Relaxed structures from a DFT study of interstitial P in In2O3 (Ia-3)

They can include metastable forms and reference structures, such as a clean host or a free molecule. Learned potentials proposed many of the starting structures, and made any amorphous part.

A periodic cell (In32O48P, charge +3), relaxed in HSE06:
81
Lattice="0 0 -10.1568 0 10.1568 0 10.1568 0 0" pbc="T T T"
In 2.638 3.016 -10.064
In 5.063 5.106 -10.149
In 7.522 7.178 -10.148
O 3.823 1.412 -9.221
O 6.5 3.769 -9.202
O 8.659 8.715 -9.151
P 1.01 1.008 -9.149
O 1.369 6.621 -9.146
O 9.591 1.215 -8.944
O 1.216 9.588 -8.945
O 6.623 1.017 -8.794
O 0.943 3.82 -8.752
O 5.998 6.512 -8.802
O 4.024 8.803 -8.793
O 3.752 4.177 -8.68
O 8.767 6.011 -8.743
In 5.152 2.583 -7.956
In 10.035 7.511 -7.891
In 7.261 5.082 -7.589
In 2.207 5.151 -7.58
In 7.978 10.132 -7.581
In 3.018 0.1 -7.525
In 5.068 7.632 -7.266
In 0.1 2.637 -7.145
O 8.839 4.123 -6.484
O 3.746 6.08 -6.48
O 6.425 9.193 -6.52
O 4.179 1.484 -6.411
O 6.081 3.683 -6.417
O 0.961 6.499 -6.394
O 9.19 8.742 -6.417
O 1.412 0.942 -6.339
O 8.803 1.369 -6.138
O 6.501 6.437 -6.054
O 1.484 3.751 -5.985
O 3.679 8.838 -6.039
In 5.107 0.014 -5.1
In 7.633 2.896 -5.096
In 0.015 5.063 -5.057
In 5.096 5.095 -5.067
In 2.574 7.26 -5.081
In 7.604 7.95 -5.075
In 0.005 -0.001 -5.036
In 2.584 2.207 -5.011
O 6.513 1.36 -4.165
O 1.42 8.766 -4.151
O 3.684 3.746 -4.082
O 8.726 6.404 -4.124
O 6.04 8.726 -3.759
O 3.769 0.961 -3.663
O 9.193 3.643 -3.738
O 6.438 4.108 -3.663
O 1.361 5.997 -3.651
O 4.109 6.5 -3.726
O 8.832 9.185 -3.619
O 1.017 1.367 -3.539
In 0.015 7.521 -2.984
In 5.083 2.574 -2.902
In 2.273 10.033 -2.652
In 7.179 0.014 -2.641
In 7.95 5.087 -2.559
In 2.897 5.067 -2.531
In 10.133 2.582 -2.185
In 5.088 7.603 -2.213
O 8.716 1.011 -1.503
O 6.012 1.419 -1.396
O 1.37 4.024 -1.361
O 6.404 6.039 -1.437
O 1.012 8.66 -1.447
O 3.747 9.189 -1.421
O 4.124 3.678 -1.324
O 9.186 6.543 -1.331
O 8.742 3.746 -0.973
O 3.643 6.425 -0.97
O 6.544 8.831 -0.977
O 1.219 1.22 -0.567
In 9.614 9.614 -0.548
In 7.511 2.272 -0.129
In 5.127 0.005 -0.006
In 0.001 5.126 -0.001
In 2.582 7.977 -0.03

A periodic cell (In32O48P, charge +2, net moment 1 μB), relaxed in HSE06:
81
Lattice="0 0 -10.1568 0 10.1568 0 10.1568 0 0" pbc="T T T"
In 2.634 3.006 -10.059
In 5.062 5.101 -10.147
In 7.523 7.18 -10.144
P 0.992 0.991 -9.169
O 3.826 1.408 -9.219
O 6.503 3.771 -9.199
O 1.376 6.618 -9.139
O 8.653 8.716 -9.133
O 9.579 1.213 -8.959
O 1.204 9.577 -8.947
O 6.619 1.023 -8.787
O 0.944 3.824 -8.755
O 5.996 6.511 -8.802
O 4.02 8.801 -8.791
O 3.751 4.173 -8.675
O 8.773 6.012 -8.742
In 5.155 2.582 -7.954
In 10.038 7.52 -7.888
In 7.266 5.086 -7.588
In 2.209 5.154 -7.581
In 7.977 10.133 -7.581
In 3.007 0.104 -7.53
In 5.067 7.635 -7.267
In 0.104 2.632 -7.156
O 8.843 4.122 -6.491
O 3.747 6.083 -6.479
O 6.42 9.195 -6.519
O 4.174 1.487 -6.412
O 6.084 3.684 -6.416
O 0.964 6.502 -6.392
O 9.191 8.745 -6.407
O 1.409 0.944 -6.337
O 8.802 1.371 -6.143
O 6.5 6.438 -6.053
O 1.488 3.75 -5.989
O 3.672 8.842 -6.041
In 5.101 0.016 -5.101
In 7.636 2.895 -5.096
In 0.016 5.062 -5.062
In 5.097 5.096 -5.066
In 2.575 7.266 -5.076
In 7.606 7.95 -5.076
In 0.003 0.004 -5.031
In 2.583 2.209 -5.008
O 6.512 1.36 -4.166
O 1.422 8.772 -4.151
O 3.684 3.746 -4.079
O 8.727 6.402 -4.125
O 6.038 8.727 -3.761
O 3.772 0.964 -3.66
O 9.196 3.643 -3.743
O 6.439 4.109 -3.663
O 1.361 5.996 -3.651
O 4.11 6.499 -3.725
O 8.833 9.188 -3.615
O 1.024 1.375 -3.543
In 0.019 7.522 -2.982
In 5.087 2.574 -2.897
In 7.181 0.018 -2.64
In 7.951 5.087 -2.558
In 2.276 10.037 -2.643
In 2.896 5.066 -2.527
In 10.134 2.581 -2.186
In 5.088 7.605 -2.212
O 8.717 1.029 -1.51
O 6.012 1.42 -1.39
O 1.372 4.02 -1.361
O 6.402 6.037 -1.436
O 1.029 8.653 -1.446
O 3.755 9.19 -1.418
O 4.123 3.672 -1.32
O 9.189 6.548 -1.33
O 8.745 3.755 -0.973
O 3.644 6.419 -0.967
O 6.548 8.832 -0.974
O 1.217 1.205 -0.582
In 9.575 9.575 -0.587
In 7.52 2.275 -0.125
In 5.132 0.001 -0.001
In 0.005 5.131 -0.003
In 2.582 7.976 -0.029

A periodic cell (In32O48P, charge +1), relaxed in HSE06:
81
Lattice="0 0 -10.1568 0 10.1568 0 10.1568 0 0" pbc="T T T"
In 7.591 7.262 -10.155
In 2.558 7.939 -10.154
In 7.509 2.13 -10.122
In 2.62 2.902 -10.138
In 0.023 5.17 -10.123
In 10.148 10.005 -10.096
O 3.672 1.338 -9.173
O 6.47 3.716 -9.203
O 1.439 6.439 -9.155
O 8.705 8.76 -9.129
O 9.242 1.452 -8.912
O 0.974 3.655 -8.865
O 6.04 6.483 -8.826
O 4.092 8.723 -8.814
O 6.386 0.929 -8.74
O 3.754 4.119 -8.745
O 8.816 6.064 -8.738
O 1.336 9.143 -8.686
In 5.081 2.535 -7.998
In 10.151 7.603 -7.931
In 7.265 5.077 -7.661
In 7.902 10.103 -7.661
In 2.24 5.111 -7.643
In 2.877 10.141 -7.615
In 0.002 2.538 -7.344
In 5.071 7.608 -7.283
O 8.812 4.116 -6.582
O 1.357 1.004 -6.481
O 4.193 1.378 -6.468
O 6.004 3.682 -6.469
O 3.754 6.072 -6.498
O 6.41 9.131 -6.498
O 1.013 6.558 -6.415
O 9.151 8.69 -6.405
O 8.623 1.34 -6.267
O 1.472 3.779 -6.148
O 6.527 6.401 -6.064
O 3.647 8.82 -6.048
In 2.748 2.299 -5.269
In 7.527 2.832 -5.258
In 0.037 5.126 -5.205
In 10.057 10.122 -5.172
In 5.126 5.125 -5.076
In 2.559 7.316 -5.055
In 7.608 7.9 -5.056
In 5.106 10.105 -5.069
O 6.547 1.308 -4.129
O 9.385 3.428 -4.103
O 3.798 3.765 -4.149
O 8.764 6.299 -4.106
O 1.415 8.947 -4.078
O 3.801 0.936 -3.686
P 10.094 2.033 -3.705
O 6.565 4.063 -3.704
O 1.355 6.068 -3.68
O 4.104 6.501 -3.736
O 6.053 8.69 -3.728
O 1.515 2.145 -3.628
O 8.785 9.071 -3.642
In 5.123 2.519 -2.915
In 0.022 7.613 -2.881
In 2.868 5.03 -2.568
In 2.292 0.016 -2.52
In 7.941 5.104 -2.516
In 7.269 10.104 -2.529
In 5.063 7.595 -2.192
O 6.009 1.387 -1.365
In 10.105 2.461 -1.4
O 4.121 3.648 -1.384
O 6.407 6.038 -1.432
O 3.744 9.159 -1.414
O 1.353 4.147 -1.312
O 9.176 6.508 -1.346
O 1.002 8.701 -1.336
O 8.678 0.765 -1.19
O 3.642 6.395 -0.986
O 6.466 8.774 -0.959
O 8.616 3.802 -0.909
O 1.529 1.219 -0.849
In 5.072 5.077 -0.027
In 5.058 10.126 -0.006

A periodic cell (In32O48P, charge +2, net moment 1 μB), relaxed in HSE06:
81
Lattice="0 0 -10.1568 0 10.1568 0 10.1568 0 0" pbc="T T T"
In 7.591 7.269 -10.152
In 7.52 2.148 -10.134
In 2.648 2.902 -10.128
In 0.027 5.186 -10.128
In 2.574 7.939 -10.143
In 10.156 10.012 -10.105
O 3.678 1.33 -9.174
O 6.482 3.723 -9.201
O 1.45 6.432 -9.157
O 8.715 8.771 -9.154
O 9.23 1.443 -8.905
O 0.965 3.636 -8.878
O 6.048 6.49 -8.823
O 4.103 8.726 -8.812
O 6.4 0.941 -8.743
O 3.756 4.119 -8.735
O 8.819 6.05 -8.735
O 1.341 9.155 -8.683
In 5.081 2.531 -7.999
In 0.002 7.59 -7.959
In 7.267 5.079 -7.653
In 7.902 10.101 -7.666
In 2.238 5.099 -7.634
In 2.888 10.14 -7.611
In 0 2.532 -7.337
In 5.074 7.606 -7.282
O 4.174 1.386 -6.463
O 5.989 3.682 -6.474
O 8.8 4.09 -6.532
O 3.751 6.063 -6.495
O 6.406 9.142 -6.499
O 1.352 0.988 -6.426
O 1.016 6.553 -6.424
O 9.122 8.636 -6.445
O 8.667 1.307 -6.211
O 1.447 3.759 -6.124
O 6.52 6.395 -6.062
O 3.646 8.817 -6.046
In 7.481 2.819 -5.272
In 2.733 2.291 -5.229
In 0.03 5.151 -5.203
In 10.097 10.002 -5.245
In 5.115 5.121 -5.073
In 2.57 7.301 -5.061
In 7.587 7.899 -5.059
In 5.089 10.107 -5.072
O 6.519 1.313 -4.135
O 3.769 3.764 -4.131
O 8.757 6.31 -4.101
O 1.416 8.936 -4.089
O 9.374 3.445 -4.01
P 9.989 2.023 -3.785
O 3.746 0.961 -3.694
O 6.554 4.062 -3.708
O 1.352 6.07 -3.682
O 4.112 6.505 -3.732
O 6.059 8.707 -3.728
O 8.811 9.102 -3.68
O 1.369 2.092 -3.582
In 5.118 2.526 -2.902
In 0.018 7.61 -2.877
In 2.883 5.058 -2.559
In 7.919 5.124 -2.516
In 2.296 10.133 -2.509
In 7.287 10.12 -2.545
In 5.078 7.604 -2.192
O 6.038 1.389 -1.371
In 0.01 2.507 -1.372
O 4.129 3.653 -1.374
O 6.403 6.049 -1.425
O 3.766 9.158 -1.411
O 8.764 0.846 -1.271
O 1.361 4.152 -1.325
O 9.174 6.516 -1.344
O 1.014 8.703 -1.339
O 3.648 6.4 -0.981
O 6.501 8.798 -0.971
O 1.538 1.229 -0.871
O 8.634 3.798 -0.949
In 5.077 5.086 -0.014
In 5.078 10.125 -0.003

A periodic cell (In32O48P, charge +5), relaxed in DD-RSH-CAM:
81
Lattice="0 0 -10.1568 0 10.1568 0 10.1568 0 0" pbc="T T T"
In 2.616 2.849 -10.082
In 10.155 5.117 -10.079
In 7.59 7.283 -10.137
In 2.605 7.927 -10.12
In 0.021 10.125 -10.112
In 5.119 10.11 -10.14
O 6.481 3.696 -9.254
O 3.684 1.306 -9.175
O 1.421 6.464 -9.173
O 8.743 8.813 -9.195
O 6.441 0.954 -8.761
O 9.2 1.414 -8.842
O 6.037 6.485 -8.836
O 4.12 8.714 -8.797
O 3.77 4.098 -8.748
O 8.821 6.054 -8.682
O 1.362 9.213 -8.702
O 1.026 3.687 -8.596
In 0.021 7.675 -8.058
In 5.094 2.496 -8.016
In 7.149 5.032 -7.742
In 2.288 5.178 -7.726
In 7.921 10.113 -7.671
In 2.921 10.123 -7.626
In 10.107 2.471 -7.285
In 5.103 7.603 -7.297
O 8.681 4.045 -6.63
O 4.182 1.332 -6.474
O 5.987 3.643 -6.481
O 3.748 6.045 -6.504
O 6.404 9.168 -6.515
O 0.999 6.508 -6.427
O 9.14 8.585 -6.44
O 1.38 0.984 -6.305
O 8.746 1.286 -6.073
O 3.655 8.792 -6.056
O 6.576 6.372 -6.042
O 1.148 3.667 -5.71
In 9.464 5.655 -5.684
In 7.477 2.784 -5.227
In 10.126 9.97 -5.24
In 2.809 2.098 -5.138
In 5.113 5.069 -5.09
In 2.591 7.281 -5.129
In 7.492 8.045 -5.063
In 5.063 10.083 -5.069
O 3.815 3.652 -4.159
P 0.735 3.826 -4.245
O 6.433 1.313 -4.133
O 9.379 3.876 -4.047
O 8.711 6.577 -4.043
O 1.341 8.701 -4.05
O 1.294 5.149 -3.755
O 3.632 0.858 -3.66
O 6.592 4.072 -3.72
O 3.958 6.441 -3.719
O 6.012 8.715 -3.711
O 8.79 9.314 -3.706
O 1.191 2.543 -3.553
In 5.152 2.522 -2.873
In 9.964 7.822 -2.756
In 7.243 0.016 -2.521
In 7.94 5.135 -2.508
In 2.99 4.969 -2.437
In 2.319 10.004 -2.422
In 5.08 7.572 -2.185
In 0.055 2.516 -1.751
O 8.848 0.958 -1.395
O 6.068 1.386 -1.356
O 4.152 3.594 -1.352
O 6.407 6.045 -1.433
O 3.799 9.095 -1.36
O 9.172 6.512 -1.332
O 1 8.723 -1.3
O 1.396 4.114 -1.168
O 1.508 1.254 -0.974
O 8.736 3.767 -1.016
O 3.666 6.371 -0.963
O 6.529 8.797 -0.99
In 7.59 2.164 -0.011
In 5.094 5.055 -0.026

A periodic cell (In32O48P, charge +4, net moment 1 μB), relaxed in DD-RSH-CAM:
81
Lattice="0 0 -10.1568 0 10.1568 0 10.1568 0 0" pbc="T T T"
In 2.607 2.849 -10.084
In 10.149 5.112 -10.07
In 7.592 7.287 -10.14
In 2.599 7.935 -10.126
In 0.019 10.126 -10.116
In 5.114 10.115 -10.144
O 6.481 3.699 -9.258
O 3.68 1.309 -9.179
O 1.425 6.467 -9.182
O 8.738 8.814 -9.186
O 6.438 0.954 -8.761
O 9.198 1.415 -8.845
O 3.772 4.1 -8.754
O 6.041 6.488 -8.838
O 4.118 8.718 -8.803
O 8.824 6.051 -8.678
O 1.357 9.217 -8.699
O 1.033 3.688 -8.59
In 0.023 7.673 -8.051
In 5.094 2.498 -8.017
In 7.155 5.03 -7.739
In 2.292 5.188 -7.73
In 7.921 10.117 -7.663
In 2.916 10.127 -7.625
In 10.111 2.47 -7.283
In 5.101 7.608 -7.302
O 8.681 4.026 -6.626
O 4.188 1.332 -6.479
O 5.982 3.643 -6.482
O 3.763 6.048 -6.508
O 6.405 9.161 -6.514
O 1.015 6.5 -6.433
O 9.148 8.575 -6.425
O 1.385 0.995 -6.319
O 8.747 1.276 -6.071
O 3.655 8.794 -6.06
O 6.593 6.363 -6.04
O 1.131 3.671 -5.707
In 9.454 5.669 -5.699
In 7.479 2.778 -5.23
In 10.138 9.97 -5.225
In 2.809 2.106 -5.146
In 5.123 5.074 -5.087
In 2.59 7.281 -5.127
In 7.498 8.038 -5.054
In 5.061 10.084 -5.07
O 3.823 3.656 -4.166
P 0.735 3.83 -4.24
O 6.434 1.307 -4.132
O 9.38 3.861 -4.026
O 8.709 6.559 -4.026
O 1.347 8.69 -4.042
O 1.292 5.153 -3.752
O 3.635 0.863 -3.667
O 6.596 4.063 -3.72
O 3.963 6.44 -3.72
O 6.004 8.711 -3.714
O 8.786 9.304 -3.694
O 1.225 2.557 -3.546
In 5.148 2.521 -2.878
In 9.967 7.809 -2.752
In 7.243 0.012 -2.521
In 7.941 5.134 -2.508
In 2.984 4.973 -2.44
In 2.305 10.01 -2.438
In 5.073 7.574 -2.188
In 0.048 2.515 -1.771
O 8.842 0.96 -1.396
O 6.065 1.388 -1.357
O 4.147 3.595 -1.357
O 6.403 6.045 -1.433
O 3.792 9.104 -1.367
O 9.169 6.511 -1.315
O 0.997 8.724 -1.296
O 1.389 4.116 -1.164
O 1.501 1.259 -0.974
O 8.731 3.766 -1.016
O 3.666 6.376 -0.965
O 6.522 8.799 -0.988
In 7.59 2.164 -0.011
In 5.091 5.054 -0.031

A periodic cell (In32O48P, charge +3), relaxed in DD-RSH-CAM:
81
Lattice="0 0 -10.1568 0 10.1568 0 10.1568 0 0" pbc="T T T"
In 7.524 7.183 -10.153
In 2.642 3.026 -10.061
In 5.063 5.112 -10.149
O 3.844 1.422 -9.224
O 6.485 3.767 -9.201
O 8.671 8.704 -9.16
P 1.018 1.016 -9.141
O 1.356 6.64 -9.148
O 1.241 9.621 -8.96
O 9.624 1.2 -8.919
O 6.642 1.015 -8.806
O 6.003 6.511 -8.801
O 4.02 8.809 -8.795
O 0.94 3.842 -8.742
O 3.743 4.187 -8.687
O 8.758 6.006 -8.748
In 5.152 2.588 -7.96
In 10.02 7.49 -7.884
In 7.259 5.083 -7.589
In 2.204 5.151 -7.575
In 7.979 10.125 -7.583
In 3.028 0.103 -7.521
In 5.067 7.631 -7.266
In 0.103 2.641 -7.135
O 8.835 4.12 -6.472
O 3.738 6.082 -6.473
O 6.432 9.188 -6.514
O 4.188 1.476 -6.419
O 6.083 3.69 -6.425
O 0.962 6.485 -6.396
O 9.186 8.74 -6.428
O 1.422 0.939 -6.317
O 8.809 1.368 -6.143
O 6.492 6.438 -6.056
O 1.477 3.743 -5.975
O 3.691 8.834 -6.042
In 5.113 0.014 -5.101
In 7.631 2.896 -5.096
In 0.015 5.062 -5.051
In 5.095 5.095 -5.068
In 2.574 7.258 -5.08
In 7.603 7.946 -5.078
In 2.589 2.203 -5.011
In 0.005 10.15 -5.04
O 6.512 1.362 -4.16
O 1.415 8.757 -4.156
O 3.69 3.738 -4.08
O 8.732 6.406 -4.12
O 6.044 8.731 -3.756
O 3.768 0.961 -3.678
O 9.189 3.649 -3.731
O 6.439 4.107 -3.671
O 1.362 6.002 -3.652
O 4.107 6.491 -3.725
O 8.823 9.179 -3.641
O 1.016 1.355 -3.52
In 0.011 7.523 -2.979
In 5.083 2.573 -2.904
In 2.281 10.018 -2.674
In 7.184 0.01 -2.639
In 7.947 5.085 -2.56
In 2.897 5.067 -2.532
In 10.126 2.58 -2.184
In 5.085 7.602 -2.217
O 8.705 1.003 -1.491
O 1.003 8.672 -1.458
O 6.007 1.414 -1.405
O 1.368 4.019 -1.355
O 6.407 6.043 -1.432
O 3.735 9.185 -1.423
O 4.121 3.691 -1.329
O 9.18 6.521 -1.34
O 8.74 3.735 -0.977
O 3.649 6.431 -0.974
O 6.522 8.823 -0.984
O 1.205 1.244 -0.534
In 9.646 9.645 -0.517
In 7.489 2.279 -0.144
In 5.122 0.005 -0.012
In 10.151 5.121 -0.001
In 2.58 7.978 -0.037

A periodic cell (In32O48P, charge +2, net moment 1 μB), relaxed in DD-RSH-CAM:
81
Lattice="0 0 -10.1568 0 10.1568 0 10.1568 0 0" pbc="T T T"
In 7.521 2.146 -10.132
In 2.645 2.902 -10.128
In 0.025 5.184 -10.126
In 7.591 7.273 -10.146
In 2.572 7.938 -10.137
In 10.155 10.015 -10.102
O 3.685 1.335 -9.173
O 6.474 3.718 -9.2
O 1.44 6.434 -9.156
O 8.72 8.771 -9.151
O 9.227 1.437 -8.899
O 0.965 3.643 -8.871
O 6.051 6.483 -8.814
O 4.1 8.733 -8.804
O 6.405 0.941 -8.749
O 3.749 4.115 -8.741
O 8.815 6.057 -8.742
O 1.345 9.152 -8.691
In 5.082 2.53 -7.999
In 0.001 7.592 -7.96
In 7.267 5.079 -7.652
In 7.903 10.103 -7.663
In 2.234 5.097 -7.636
In 2.886 10.138 -7.608
In 10.154 2.531 -7.339
In 5.072 7.606 -7.279
O 4.168 1.382 -6.467
O 5.995 3.684 -6.478
O 8.796 4.092 -6.534
O 3.746 6.064 -6.489
O 6.408 9.139 -6.494
O 1.351 0.987 -6.423
O 1.015 6.547 -6.43
O 9.124 8.643 -6.446
O 8.662 1.312 -6.218
O 1.446 3.758 -6.128
O 6.511 6.4 -6.058
O 3.652 8.812 -6.043
In 7.478 2.818 -5.275
In 2.74 2.294 -5.234
In 0.031 5.154 -5.209
In 10.091 10.004 -5.24
In 5.115 5.117 -5.076
In 2.57 7.296 -5.062
In 7.586 7.901 -5.059
In 5.088 10.108 -5.07
O 6.506 1.319 -4.134
O 3.783 3.757 -4.132
O 8.763 6.307 -4.097
O 1.406 8.932 -4.083
O 9.395 3.426 -4.049
P 10.018 2.039 -3.798
O 3.74 0.957 -3.694
O 6.566 4.063 -3.71
O 1.36 6.072 -3.687
O 4.113 6.497 -3.726
O 6.058 8.712 -3.722
O 8.801 9.092 -3.682
O 1.374 2.11 -3.606
In 5.117 2.524 -2.902
In 0.017 7.609 -2.878
In 2.888 5.061 -2.555
In 7.912 5.136 -2.509
In 2.302 10.12 -2.504
In 7.285 10.118 -2.54
In 5.078 7.604 -2.188
O 6.041 1.383 -1.373
In 0.009 2.506 -1.38
O 4.126 3.66 -1.377
O 6.405 6.055 -1.412
O 3.764 9.152 -1.398
O 8.759 0.851 -1.259
O 1.365 4.145 -1.313
O 9.172 6.513 -1.345
O 1.015 8.706 -1.339
O 8.642 3.793 -0.958
O 3.656 6.405 -0.979
O 6.493 8.794 -0.968
O 1.529 1.235 -0.883
In 5.075 5.086 -0.009
In 5.079 10.125 0

A periodic cell (In32O48P, charge +1), relaxed in DD-RSH-CAM:
81
Lattice="0 0 -10.1568 0 10.1568 0 10.1568 0 0" pbc="T T T"
In 7.511 2.131 -10.12
In 2.619 2.901 -10.135
In 0.021 5.172 -10.121
In 7.59 7.268 -10.147
In 2.555 7.94 -10.146
In 10.145 10.011 -10.095
O 3.678 1.343 -9.17
O 6.462 3.712 -9.201
O 1.432 6.441 -9.152
O 8.71 8.764 -9.127
O 9.237 1.445 -8.908
O 0.971 3.661 -8.862
O 6.043 6.478 -8.814
O 4.09 8.731 -8.804
O 6.392 0.93 -8.745
O 3.748 4.115 -8.749
O 8.811 6.072 -8.745
O 1.339 9.142 -8.695
In 5.084 2.533 -7.998
In 10.152 7.608 -7.932
In 7.265 5.079 -7.66
In 7.902 10.105 -7.658
In 2.235 5.11 -7.645
In 2.874 10.14 -7.611
In 10.155 2.538 -7.348
In 5.069 7.608 -7.276
O 8.808 4.119 -6.59
O 1.357 1.006 -6.486
O 4.188 1.376 -6.472
O 6.009 3.686 -6.471
O 3.749 6.073 -6.491
O 6.41 9.129 -6.491
O 1.01 6.553 -6.421
O 9.147 8.692 -6.407
O 8.616 1.344 -6.276
O 1.473 3.781 -6.157
O 6.517 6.406 -6.057
O 3.653 8.815 -6.043
In 2.755 2.306 -5.281
In 7.525 2.829 -5.263
In 0.038 5.126 -5.212
In 10.05 10.116 -5.173
In 5.127 5.121 -5.076
In 2.56 7.309 -5.055
In 7.605 7.9 -5.05
In 5.104 10.106 -5.065
O 9.411 3.389 -4.168
O 6.535 1.313 -4.128
O 3.812 3.758 -4.149
O 8.77 6.29 -4.1
O 1.409 8.938 -4.07
O 3.797 0.933 -3.684
P 10.111 2.037 -3.716
O 1.507 2.143 -3.671
O 6.579 4.063 -3.703
O 1.363 6.067 -3.686
O 4.107 6.493 -3.727
O 6.05 8.697 -3.718
O 8.772 9.055 -3.64
In 5.123 2.514 -2.914
In 0.022 7.611 -2.881
In 2.876 5.035 -2.562
In 2.297 0.001 -2.517
In 7.928 5.121 -2.503
In 7.269 10.101 -2.522
In 5.064 7.598 -2.185
O 6.013 1.381 -1.366
In 10.108 2.468 -1.417
O 4.122 3.657 -1.387
O 6.405 6.045 -1.413
O 3.742 9.155 -1.4
O 1.362 4.146 -1.299
O 9.172 6.508 -1.346
O 1.003 8.703 -1.333
O 8.68 0.777 -1.188
O 3.651 6.403 -0.981
O 6.461 8.773 -0.953
O 1.521 1.228 -0.86
O 8.623 3.801 -0.916
In 5.069 5.078 -0.018
In 5.059 10.127 -0.001

A periodic cell (In32O48P, charge +2, net moment 1 μB), relaxed in DD-RSH-CAM:
81
Lattice="0 0 -10.1568 0 10.1568 0 10.1568 0 0" pbc="T T T"
In 2.637 3.019 -10.053
In 5.061 5.107 -10.147
In 7.522 7.184 -10.149
P 0.996 0.994 -9.165
O 3.845 1.42 -9.219
O 6.489 3.768 -9.2
O 1.364 6.633 -9.141
O 8.664 8.707 -9.144
O 1.221 9.605 -8.96
O 9.607 1.2 -8.942
O 6.634 1.021 -8.799
O 6.002 6.509 -8.801
O 4.015 8.809 -8.793
O 0.945 3.843 -8.742
O 3.745 4.181 -8.682
O 8.762 6.008 -8.747
In 5.158 2.586 -7.957
In 10.025 7.499 -7.885
In 7.264 5.085 -7.587
In 2.206 5.156 -7.576
In 7.978 10.127 -7.584
In 3.019 0.11 -7.526
In 5.067 7.636 -7.269
In 0.111 2.636 -7.143
O 8.84 4.118 -6.478
O 3.741 6.087 -6.473
O 6.428 9.191 -6.513
O 4.182 1.481 -6.418
O 6.088 3.69 -6.422
O 0.964 6.489 -6.395
O 9.187 8.742 -6.42
O 1.421 0.944 -6.317
O 8.81 1.37 -6.148
O 6.492 6.44 -6.055
O 1.482 3.744 -5.981
O 3.685 8.84 -6.044
In 5.108 0.015 -5.102
In 7.636 2.894 -5.096
In 0.015 5.06 -5.055
In 5.097 5.096 -5.066
In 2.576 7.263 -5.077
In 7.605 7.947 -5.077
In 2.587 2.206 -5.006
In 0.006 10.154 -5.037
O 6.51 1.361 -4.161
O 1.416 8.761 -4.155
O 3.69 3.74 -4.075
O 8.733 6.404 -4.121
O 6.042 8.732 -3.758
O 3.769 0.963 -3.674
O 9.191 3.649 -3.735
O 6.441 4.107 -3.671
O 1.362 6.001 -3.653
O 4.108 6.491 -3.723
O 8.829 9.183 -3.632
O 1.022 1.363 -3.528
In 0.014 7.522 -2.978
In 5.086 2.575 -2.899
In 2.279 10.024 -2.664
In 7.185 0.013 -2.641
In 7.948 5.085 -2.558
In 2.895 5.066 -2.527
In 10.127 2.579 -2.185
In 5.086 7.604 -2.215
O 8.708 1.019 -1.498
O 1.019 8.665 -1.455
O 6.008 1.415 -1.401
O 1.37 4.014 -1.353
O 6.405 6.042 -1.43
O 3.743 9.186 -1.421
O 4.12 3.684 -1.323
O 9.184 6.531 -1.334
O 8.743 3.743 -0.976
O 3.65 6.427 -0.972
O 6.531 8.828 -0.979
O 1.205 1.222 -0.553
In 9.603 9.603 -0.559
In 7.499 2.278 -0.138
In 5.125 0.004 -0.008
In 10.154 5.124 -0.001
In 2.579 7.978 -0.036
